Relaxed structures: GeSb2S2Te2

In GeSb2S2Te2, every Sb atom was replaced by As, In or Bi. Each began in the structure of GeSb2S2Te2, and the atoms and the lattice relaxed within its symmetry.

GeSb2S2Te2 (Imm2), unstable to distortion according to a learned potential, relaxed in r2SCAN (VASP):
{"group": "Imm2", "cell": {"a": 5.607, "b": 6.053, "c": 11.864}, "sites": [["Ge", "2a", 0, 0, 0.0398], ["S", "2a", 0, 0, 0.2302], ["S", "2b", 0, 0.5, 0.9785], ["Sb", "2a", 0, 0, 0.5119], ["Sb", "2b", 0, 0.5, 0.7607], ["Te", "2a", 0, 0, 0.7445], ["Te", "2b", 0, 0.5, 0.4844]]}

GeSb2S2Te2 (Imm2), unstable to distortion according to a learned potential, relaxed in PBEsol (VASP):
{"group": "Imm2", "cell": {"a": 5.563, "b": 5.956, "c": 11.522}, "sites": [["Ge", "2a", 0, 0, 0.0365], ["S", "2a", 0, 0, 0.2356], ["S", "2b", 0, 0.5, 0.9841], ["Sb", "2a", 0, 0, 0.508], ["Sb", "2b", 0, 0.5, 0.7581], ["Te", "2a", 0, 0, 0.7498], ["Te", "2b", 0, 0.5, 0.4778]]}

GeAs2S2Te2 (Imm2), unstable to distortion according to a learned potential, relaxed in r2SCAN (VASP):
{"group": "Imm2", "cell": {"a": 5.427, "b": 5.728, "c": 11.39}, "sites": [["As", "2a", 0, 0, 0.5147], ["As", "2b", 0, 0.5, 0.7687], ["Ge", "2a", 0, 0, 0.0411], ["S", "2a", 0, 0, 0.2367], ["S", "2b", 0, 0.5, 0.9716], ["Te", "2a", 0, 0, 0.7377], ["Te", "2b", 0, 0.5, 0.4794]]}

GeAs2S2Te2 (Imm2), unstable to distortion according to a learned potential, relaxed in PBEsol (VASP):
{"group": "Imm2", "cell": {"a": 5.36, "b": 5.646, "c": 11.073}, "sites": [["As", "2a", 0, 0, 0.5093], ["As", "2b", 0, 0.5, 0.7644], ["Ge", "2a", 0, 0, 0.0393], ["S", "2a", 0, 0, 0.243], ["S", "2b", 0, 0.5, 0.9779], ["Te", "2a", 0, 0, 0.7421], ["Te", "2b", 0, 0.5, 0.4739]]}

GeIn2S2Te2 (Imm2), unstable to distortion according to a learned potential, relaxed in r2SCAN (VASP):
{"group": "Imm2", "cell": {"a": 5.561, "b": 5.922, "c": 11.147}, "sites": [["Ge", "2a", 0, 0, 0.0367], ["In", "2a", 0, 0, 0.4919], ["In", "2b", 0, 0.5, 0.7577], ["S", "2a", 0, 0, 0.2441], ["S", "2b", 0, 0.5, 0.9862], ["Te", "2a", 0, 0, 0.7461], ["Te", "2b", 0, 0.5, 0.4871]]}

GeIn2S2Te2 (Imm2), unstable to distortion according to a learned potential, relaxed in PBEsol (VASP):
{"group": "Imm2", "cell": {"a": 5.487, "b": 5.865, "c": 10.983}, "sites": [["Ge", "2a", 0, 0, 0.0333], ["In", "2a", 0, 0, 0.4928], ["In", "2b", 0, 0.5, 0.7567], ["S", "2a", 0, 0, 0.2454], ["S", "2b", 0, 0.5, 0.9905], ["Te", "2a", 0, 0, 0.752], ["Te", "2b", 0, 0.5, 0.4793]]}

GeBi2S2Te2 (Imm2), unstable to distortion according to a learned potential, relaxed in PBEsol (VASP):
{"group": "Imm2", "cell": {"a": 5.67, "b": 6.078, "c": 11.766}, "sites": [["Bi", "2a", 0, 0, 0.5101], ["Bi", "2b", 0, 0.5, 0.757], ["Ge", "2a", 0, 0, 0.0341], ["S", "2a", 0, 0, 0.229], ["S", "2b", 0, 0.5, 0.9871], ["Te", "2a", 0, 0, 0.7539], ["Te", "2b", 0, 0.5, 0.4788]]}

GeIn2S2Te2 (Imm2), held on the lattice of GeSb2S2Te2, relaxed in r2SCAN (VASP):
{"group": "Imm2", "cell": {"a": 5.628, "b": 6.026, "c": 11.843}, "sites": [["Ge", "2a", 0, 0, 0.0444], ["In", "2a", 0, 0, 0.5033], ["In", "2b", 0, 0.5, 0.7588], ["S", "2a", 0, 0, 0.2344], ["S", "2b", 0, 0.5, 0.9749], ["Te", "2a", 0, 0, 0.7406], ["Te", "2b", 0, 0.5, 0.4936]]}

GeIn2S2Te2 (Imm2), held on the lattice of GeSb2S2Te2, relaxed in PBEsol (VASP):
{"group": "Imm2", "cell": {"a": 5.577, "b": 5.942, "c": 11.524}, "sites": [["Ge", "2a", 0, 0, 0.0399], ["In", "2a", 0, 0, 0.4991], ["In", "2b", 0, 0.5, 0.758], ["S", "2a", 0, 0, 0.2393], ["S", "2b", 0, 0.5, 0.9814], ["Te", "2a", 0, 0, 0.7472], ["Te", "2b", 0, 0.5, 0.485]]}
